Relaxed structures: MgCd3SeTe3

In MgCd3SeTe3, a fraction x of the Cd atoms was replaced by Hg. Every composition used one cell of 16 atoms with 6 of these sites, and the atoms and the lattice relaxed.

MgCd2HgSeTe3 (P1), relaxed in PBEsol (VASP) (doubtful: it relaxed to a cell whose proportions differ from the given one's by over 8%):
16
Lattice="-4.7175 2.2615 -6.8918 -8.3591 -2.2593 -0.0003 -3.6429 4.5211 6.891" pbc="T T T"
Hg -6.007 2.264 -4.598
Cd -10.372 2.265 -4.13
Te -10.192 0.021 -2.455
Te -6.292 2.256 -1.804
Mg -7.738 -0.011 -1.18
Mg -7.714 4.536 -1.187
Cd -3.816 2.266 -0.448
Cd -12.17 4.518 -0.445
Se -3.665 0.002 0.995
Se -12.052 2.261 1.011
Te -8.19 0.019 1.541
Te -8.207 4.505 1.53
Cd -9.711 2.257 2.269
Hg -5.714 4.515 2.826
Te -5.461 2.239 4.448
Te -9.917 2.269 5.064

Mg2CdHg5Se2Te6 (P1), relaxed in PBEsol (VASP) (doubtful: it relaxed to a cell whose proportions differ from the given one's by over 8%):
16
Lattice="-4.7341 2.2667 -6.9001 -8.3835 -2.2665 -0.0045 -3.6496 4.5335 6.8958" pbc="T T T"
Hg -6.061 2.264 -4.604
Hg -10.442 2.277 -4.115
Te -10.197 0.001 -2.475
Te -6.324 2.266 -1.81
Mg -7.743 -0.015 -1.179
Mg -7.752 4.546 -1.196
Hg -3.815 2.27 -0.496
Cd -12.202 4.532 -0.432
Se -3.686 0.003 1.002
Se -12.069 2.265 1.003
Te -8.227 -0.002 1.541
Te -8.221 4.537 1.532
Hg -9.703 2.271 2.282
Hg -5.709 4.523 2.793
Te -5.488 2.265 4.451
Te -9.939 2.266 5.085

MgHg3SeTe3 (P1), relaxed in r2SCAN (VASP):
16
Lattice="-4.7714 2.2876 -6.9658 -8.4399 -2.2879 -0.0112 -3.6684 4.5758 6.9548" pbc="T T T"
Hg -6.11 2.288 -4.644
Hg -10.515 2.287 -4.161
Te -10.254 -0.001 -2.497
Te -6.377 2.288 -1.823
Mg -7.798 0 -1.183
Mg -7.798 4.575 -1.183
Hg -3.837 2.288 -0.496
Hg -12.277 4.576 -0.507
Se -3.708 0 1.004
Se -12.148 2.288 0.993
Te -8.28 0 1.547
Te -8.28 4.576 1.547
Hg -9.779 2.289 2.311
Hg -5.744 4.575 2.805
Te -5.482 2.288 4.469
Te -10.046 2.288 5.131

MgHg3SeTe3 (P1), relaxed in PBEsol (VASP) (doubtful: it relaxed to a cell whose proportions differ from the given one's by over 8%):
16
Lattice="-4.735 2.2698 -6.9102 -8.3814 -2.2701 -0.0071 -3.6463 4.5403 6.9034" pbc="T T T"
Hg -6.061 2.271 -4.609
Hg -10.44 2.269 -4.125
Te -10.2 -0.001 -2.479
Te -6.313 2.27 -1.812
Mg -7.747 0 -1.179
Mg -7.747 4.54 -1.179
Hg -3.808 2.27 -0.478
Hg -12.189 4.54 -0.485
Se -3.683 0 1.004
Se -12.064 2.27 0.998
Te -8.226 0.001 1.544
Te -8.226 4.541 1.545
Hg -9.708 2.271 2.294
Hg -5.705 4.54 2.785
Te -5.465 2.27 4.431
Te -9.96 2.27 5.091
